Relaxed structures: AlB3N4

In AlB3N4, every N atom was replaced by P or As. Each began in the structure of AlB3N4, and the atoms and the lattice relaxed within its symmetry.

AlB3P4 (Pmm2), unstable to distortion according to a learned potential, relaxed in PBE+D3(BJ) (VASP):
{"group": "Pmm2", "cell": {"a": 3.343, "b": 6.79, "c": 5.973}, "sites": [["Al", "1b", 0, 0.5, 0.1522], ["B", "1a", 0, 0, 0.5063], ["B", "1c", 0.5, 0, 0.0032], ["B", "1d", 0.5, 0.5, 0.6652], ["P", "1a", 0, 0, 0.1719], ["P", "1b", 0, 0.5, 0.7938], ["P", "1c", 0.5, 0, 0.6728], ["P", "1d", 0.5, 0.5, 0.3679]]}

AlB3As4 (Pmm2), unstable to distortion according to a learned potential, relaxed in PBE+D3(BJ) (VASP):
{"group": "Pmm2", "cell": {"a": 3.518, "b": 6.995, "c": 6.261}, "sites": [["Al", "1b", 0, 0.5, 0.1535], ["As", "1a", 0, 0, 0.1721], ["As", "1b", 0, 0.5, 0.7968], ["As", "1c", 0.5, 0, 0.673], ["As", "1d", 0.5, 0.5, 0.3643], ["B", "1a", 0, 0, 0.5064], ["B", "1c", 0.5, 0, 0.0032], ["B", "1d", 0.5, 0.5, 0.664]]}
